Relaxed structures: BeSe

One point defect at a time was put into BeSe: Se vacancy; Se interstitial; H interstitial. The perfect cell has 54 atoms. Its lattice was held, and the atoms relaxed.

A neutral Se interstitial in BeSe (F-43m), 54-atom cell, relaxed in PBEsol (GPAW):
55
Lattice="-5.4525 7.7111 5.4525 0 0 10.9051 5.4525 7.7111 5.4525" pbc="T T T"
Se 0.406 3.026 2.587
Be -0.02 5.11 3.664
Se -0.028 3.848 5.547
Be -1.806 7.696 5.469
Be 1.833 7.693 5.459
Be 0.011 5.127 7.287
Se -1.805 6.396 7.265
Se 1.826 6.412 7.278
Be -3.268 10.025 7.263
Be 0.005 10.259 7.281
Be 3.627 10.277 7.311
Se 0.022 3.825 9.047
Be -1.727 7.693 9.019
Be 1.823 7.69 9.099
Se 0.028 8.989 9.098
Be -1.83 12.822 9.108
Be 1.787 12.84 9.131
Se -3.524 8.837 9.199
Se 3.578 8.95 9.15
Be 0.029 5.36 10.561
Se -1.906 6.548 10.816
Se 1.868 6.437 10.894
Be -0.008 10.259 10.929
Se -1.828 11.54 10.922
Se 1.8 11.548 10.944
Be 0.003 15.414 10.941
Be -3.643 10.26 10.95
Be 3.613 10.257 10.958
Se -0.747 4.647 12.34
Be 1.804 7.683 12.742
Se -0.008 8.966 12.741
Be -1.813 12.842 12.729
Be -1.834 7.701 12.758
Be 5.432 7.693 12.765
Se -3.65 8.976 12.76
Se 3.616 8.973 12.77
Be 1.816 12.838 12.752
Se 0.003 14.13 12.753
Se 1.802 6.383 14.543
Se -1.796 11.548 14.541
Se -1.858 6.436 14.62
Be -3.604 10.276 14.551
Be 0.016 10.255 14.558
Be 3.637 10.275 14.575
Se 1.823 11.556 14.572
Be -0.014 15.395 14.579
Se -3.601 8.948 16.329
Be -1.806 12.821 16.349
Se 0.014 8.973 16.372
Se 3.654 9.003 16.395
Be 1.795 12.836 16.388
Se -0.015 14.12 16.395
Se 1.745 11.538 18.225
Se -1.754 11.561 18.175
Se -0.026 14.124 20.034

A neutral H interstitial in BeSe (F-43m), 54-atom cell, spin-polarized, relaxed in PBEsol (GPAW):
{"group": "R3m", "cell": {"a": 10.905, "c": 26.712}, "sites": [["Be", "3a", 0, 0, 0.3517], ["Be", "3a", 0, 0, 0.666], ["Be", "3a", 0, 0, 0.9987], ["Be", "9b", 0.1062, 0.5531, 0.8852], ["Be", "9b", 0.1107, 0.5553, 0.2218], ["Be", "9b", 0.1107, 0.5554, 0.5546], ["Be", "9b", 0.2219, 0.4439, 0.7762], ["Be", "9b", 0.2221, 0.4442, 0.4439], ["Be", "9b", 0.2222, 0.4444, 0.111], ["Be", "18c", 0.001, 0.3333, 0.3326], ["H", "3a", 0, 0, 0.2979], ["Se", "3a", 0, 0, 0.2332], ["Se", "3a", 0, 0, 0.5828], ["Se", "3a", 0, 0, 0.9154], ["Se", "9b", 0.1096, 0.5548, 0.803], ["Se", "9b", 0.1108, 0.5554, 0.4713], ["Se", "9b", 0.1109, 0.5555, 0.1386], ["Se", "9b", 0.2199, 0.4397, 0.029], ["Se", "9b", 0.222, 0.4441, 0.6929], ["Se", "9b", 0.2221, 0.111, 0.6938], ["Se", "18c", 0, 0.3324, 0.2492]]}
